Relaxed structures: GaN

In strained GaN, one Ga atom in 18 was replaced by Mn or Cd. All runs used one cell of 36 atoms, in which the atoms and the lattice normal to the strained plane relaxed.

Mn substituting for Ga in GaN (P63mc), under +4.5% of biaxial strain in the (0001) plane, 1 in 18, spin-polarized, relaxed in PBE (VASP):
{"group": "R3m", "cell": {"a": 10.091, "c": 15.344}, "sites": [["Ga", "3a", 0, 0, 0.6116], ["Ga", "3a", 0, 0, 0.9468], ["Ga", "9b", 0.1087, 0.5544, 0.7813], ["Ga", "9b", 0.1095, 0.5547, 0.1114], ["Ga", "9b", 0.1108, 0.2215, 0.7792], ["Ga", "18c", 0.0006, 0.3348, 0.2799], ["Mn", "3a", 0, 0, 0.2815], ["N", "3a", 0, 0, 0.1562], ["N", "3a", 0, 0, 0.4815], ["N", "3a", 0, 0, 0.8179], ["N", "9b", 0.1047, 0.5523, 0.9823], ["N", "9b", 0.1107, 0.2214, 0.9855], ["N", "9b", 0.1107, 0.2214, 0.6504], ["N", "18c", 0.0011, 0.3341, 0.4841]]}

Cd substituting for Ga in GaN (P63mc), under +4.5% of biaxial strain in the (0001) plane, 1 in 18, spin-polarized, relaxed in PBE (VASP):
{"group": "R3m", "cell": {"a": 10.091, "c": 15.543}, "sites": [["Cd", "3a", 0, 0, 0.2828], ["Ga", "3a", 0, 0, 0.6125], ["Ga", "3a", 0, 0, 0.9467], ["Ga", "9b", 0.1074, 0.5537, 0.1134], ["Ga", "9b", 0.1093, 0.5546, 0.7778], ["Ga", "9b", 0.1111, 0.5555, 0.4461], ["Ga", "18c", 0.0008, 0.3312, 0.6129], ["N", "3a", 0, 0, 0.1374], ["N", "3a", 0, 0, 0.4836], ["N", "3a", 0, 0, 0.8181], ["N", "9b", 0.0866, 0.5433, 0.9884], ["N", "9b", 0.1093, 0.5547, 0.6497], ["N", "9b", 0.111, 0.222, 0.6513], ["N", "18c", 0.0012, 0.3341, 0.8185]]}
